Relaxed structures: Ge6Si3C

In Ge6Si3C, every Ge atom was replaced by Sn or Pb. Each began in the structure of Ge6Si3C, and the atoms and the lattice relaxed within its symmetry.

Ge6Si3C (I-4m2), relaxed in PBEsol (VASP):
{"group": "I-4m2", "cell": {"a": 3.801, "c": 27.018}, "sites": [["C", "2a", 0, 0, 0], ["Ge", "4e", 0, 0, 0.4073], ["Ge", "4f", 0, 0.5, 0.0383], ["Ge", "4f", 0, 0.5, 0.647], ["Si", "2c", 0, 0.5, 0.25], ["Si", "4e", 0, 0, 0.1994]]}

Sn6Si3C (I-4m2), relaxed in PBEsol (VASP):
{"group": "I-4m2", "cell": {"a": 4.088, "c": 30.828}, "sites": [["C", "2a", 0, 0, 0], ["Si", "2c", 0, 0.5, 0.25], ["Si", "4e", 0, 0, 0.2085], ["Sn", "4e", 0, 0, 0.4015], ["Sn", "4f", 0, 0.5, 0.0354], ["Sn", "4f", 0, 0.5, 0.6581]]}

Pb6Si3C (I-4m2), unstable to distortion according to a learned potential, relaxed in PBEsol (VASP):
{"group": "I-4m2", "cell": {"a": 3.567, "c": 42.849}, "sites": [["C", "2a", 0, 0, 0], ["Pb", "4e", 0, 0, 0.4052], ["Pb", "4f", 0, 0.5, 0.0325], ["Pb", "4f", 0, 0.5, 0.6659], ["Si", "2c", 0, 0.5, 0.25], ["Si", "4e", 0, 0, 0.2166]]}
